Relaxed structures: In5AlP6

One point defect at a time was put into In5AlP6: P vacancy (site 6 of 6); In-on-P antisite (site 6 of 6); Al-on-In antisite (site 1 of 5). The perfect cell has 24 atoms. Its lattice was held, and the atoms relaxed.

A neutral P vacancy (site 6 of 6) in In5AlP6 (Pm), 24-atom cell, spin-polarized, relaxed in PBE (VASP):
23
Lattice="-7.1991 4.1583 -0.0001 7.1991 4.1583 0.0001 0.0004 4.1583 -10.1832" pbc="T T T"
In 0.108 4.327 -9.953
In 0.108 8.148 -9.953
P -2.515 8.302 -9.42
P 4.684 8.331 -9.42
P 1.317 10.396 -9.349
In 0.985 6.237 -7.237
In -5.949 6.237 -6.768
In -2.513 8.345 -6.803
In 4.687 8.288 -6.803
P 2.279 4.279 -5.969
P -1.291 6.237 -5.982
P 5.986 6.237 -5.966
P 2.279 8.196 -5.969
In -1.184 2.079 -3.385
In 2.379 4.213 -3.369
In -1.138 6.237 -3.358
In 2.379 8.262 -3.369
P -3.598 6.237 -2.496
P 0.015 4.125 -2.408
P 3.623 6.237 -2.409
P 0.015 8.35 -2.408
Al -3.13 6.237 -0.194
Al 3.561 6.237 -0.021

A neutral In-on-P antisite (site 6 of 6) in In5AlP6 (Pm), 24-atom cell, relaxed in PBE (VASP):
24
Lattice="-7.1991 4.1583 -0.0001 7.1991 4.1583 0.0001 0.0004 4.1583 -10.1832" pbc="T T T"
P -2.56 8.294 -9.418
P 4.639 8.339 -9.418
P 1.27 10.396 -9.368
In 1.408 6.237 -9.31
In -5.982 6.237 -6.772
In -2.438 8.328 -6.84
In 4.761 8.306 -6.84
In 1.312 6.237 -6.604
P -1.202 6.237 -6.082
P 5.978 6.237 -5.982
P 2.437 4.106 -5.788
P 2.437 8.369 -5.788
In -1.253 6.237 -3.569
In 5.969 6.237 -3.406
In 2.42 4.137 -3.247
In -4.779 4.18 -3.247
P -0.052 4.202 -2.627
P -0.052 8.273 -2.627
P -3.53 6.237 -2.402
P 3.601 6.237 -2.383
In -0.107 4.211 -0.093
Al -3.305 6.237 -0.095
In -0.107 8.264 -0.093
Al 3.539 6.237 -0.016

A neutral Al-on-In antisite (site 1 of 5) in In5AlP6 (Pm), 24-atom cell, relaxed in PBE (VASP):
24
Lattice="-7.1991 4.1583 -0.0001 7.1991 4.1583 0.0001 0.0004 4.1583 -10.1832" pbc="T T T"
In 0.001 8.317 -10.181
P 4.798 8.317 -9.481
P 1.257 6.14 -9.426
P -2.513 8.317 -9.444
P 1.257 10.493 -9.426
In -2.419 8.317 -6.859
In 4.797 8.317 -6.865
In 1.212 6.223 -6.824
In -5.987 6.252 -6.824
P -1.207 6.246 -5.955
P 5.993 6.229 -5.955
P 2.413 4.158 -5.896
P 2.402 8.317 -5.922
In 5.987 6.217 -3.365
In -1.212 6.258 -3.365
In -4.799 4.158 -3.324
In 2.424 4.158 -3.326
P -0.006 4.158 -2.557
P -3.596 6.235 -2.397
P 3.603 6.24 -2.397
P -0.003 8.317 -2.403
Al -3.603 2.085 -0.002
Al -7.192 4.158 -0.001
Al -3.603 6.231 -0.002
